Relaxed structures: Nb2V2CN3

One point defect at a time was put into Nb2V2CN3: C vacancy; N interstitial. The perfect cell has 32 atoms. Its lattice was held, and the atoms relaxed.

A neutral C vacancy in Nb2V2CN3 (P3m1), 32-atom cell, relaxed in r2SCAN:
{"group": "P3m1", "cell": {"a": 5.812, "c": 10.643}, "sites": [["C", "3d", 0.5003, 0.0006, 0.2409], ["N", "1a", 0, 0, 0.0157], ["N", "1a", 0, 0, 0.5068], ["N", "1a", 0, 0, 0.7444], ["N", "3d", 0.0006, 0.5003, 0.5079], ["N", "3d", 0.0023, 0.5012, 0.0047], ["N", "3d", 0.5006, 0.0013, 0.7437], ["Nb", "1b", "1/3", "2/3", 0.3695], ["Nb", "1b", "1/3", "2/3", 0.8746], ["Nb", "3d", 0.3321, 0.1661, 0.8781], ["Nb", "3d", 0.3351, 0.1676, 0.3719], ["V", "1c", "2/3", "1/3", 0.1307], ["V", "1c", "2/3", "1/3", 0.625], ["V", "3d", 0.1662, 0.3324, 0.624], ["V", "3d", 0.1705, 0.341, 0.1261]]}

A neutral C vacancy in Nb2V2CN3 (P3m1), 32-atom cell, relaxed in PBEsol:
{"group": "P3m1", "cell": {"a": 5.783, "c": 10.538}, "sites": [["C", "3d", 0.5002, 0.0005, 0.2409], ["N", "1a", 0, 0, 0.0158], ["N", "1a", 0, 0, 0.5067], ["N", "1a", 0, 0, 0.7444], ["N", "3d", 0.0004, 0.5002, 0.5082], ["N", "3d", 0.0023, 0.5012, 0.0047], ["N", "3d", 0.5007, 0.0014, 0.7438], ["Nb", "1b", "1/3", "2/3", 0.3698], ["Nb", "1b", "1/3", "2/3", 0.8745], ["Nb", "3d", 0.332, 0.166, 0.8782], ["Nb", "3d", 0.3349, 0.1675, 0.3722], ["V", "1c", "2/3", "1/3", 0.1296], ["V", "1c", "2/3", "1/3", 0.6254], ["V", "3d", 0.1662, 0.3324, 0.6241], ["V", "3d", 0.1702, 0.3404, 0.1254]]}

A neutral N interstitial in Nb2V2CN3 (P3m1), 32-atom cell, relaxed in r2SCAN:
33
Lattice="5.8124 0 0 -2.9062 5.0337 0 0 0 10.6431" pbc="T T T"
N 2.89 0.01 0.054
N 5.797 0.009 0.056
N 1.443 2.523 0.053
N 4.343 2.526 0.054
V 2.945 1.656 1.327
V 0.028 1.651 1.366
V -1.428 4.18 1.359
V 1.491 4.184 1.366
C -1.385 2.478 2.54
C 1.474 2.505 2.524
C 0.068 4.994 2.54
C -2.856 5.005 2.576
Nb 4.426 0.8 3.933
Nb 1.568 0.856 3.867
Nb 2.949 3.247 3.867
Nb 0.033 3.337 3.949
N 0.326 0.563 5.449
N -1.445 2.513 5.409
N 1.446 2.521 5.427
N 2.582 4.47 5.449
N 0.007 5.029 5.409
V 2.91 1.676 6.626
V -1.501 4.222 6.632
V -0.031 1.859 6.75
V 1.281 4.131 6.75
N 2.845 0.025 7.934
N 5.768 0.026 7.916
N 4.307 2.557 7.934
N 1.44 2.524 7.962
Nb 1.417 0.85 9.329
Nb 4.325 0.859 9.325
Nb 2.879 3.381 9.329
Nb -0.031 3.373 9.353

A neutral N interstitial in Nb2V2CN3 (P3m1), 32-atom cell, relaxed in PBEsol:
33
Lattice="5.783 0 0 -2.8915 5.0082 0 0 0 10.5376" pbc="T T T"
N 2.878 0.008 0.054
N 5.769 0.008 0.055
N 1.438 2.509 0.054
N 4.323 2.512 0.054
V 0.028 1.642 1.34
V 2.93 1.647 1.303
V -1.418 4.157 1.335
V 1.484 4.163 1.34
C -1.375 2.463 2.514
C 1.464 2.494 2.495
C -2.841 4.979 2.547
C 0.071 4.968 2.514
Nb 1.561 0.852 3.824
Nb 2.935 3.23 3.824
Nb 4.408 0.794 3.9
Nb 0.033 3.32 3.918
N 0.324 0.564 5.393
N -1.44 2.502 5.358
N 1.439 2.508 5.377
N 2.565 4.445 5.393
N 0.004 5.005 5.358
V 2.889 1.671 6.563
V -1.496 4.203 6.563
V -0.03 1.847 6.697
V 1.277 4.11 6.697
N 5.739 0.025 7.836
N 2.826 0.027 7.86
N 1.437 2.509 7.889
N 4.281 2.548 7.86
Nb 1.41 0.846 9.238
Nb 4.301 0.855 9.232
Nb 2.864 3.364 9.238
Nb -0.031 3.357 9.262
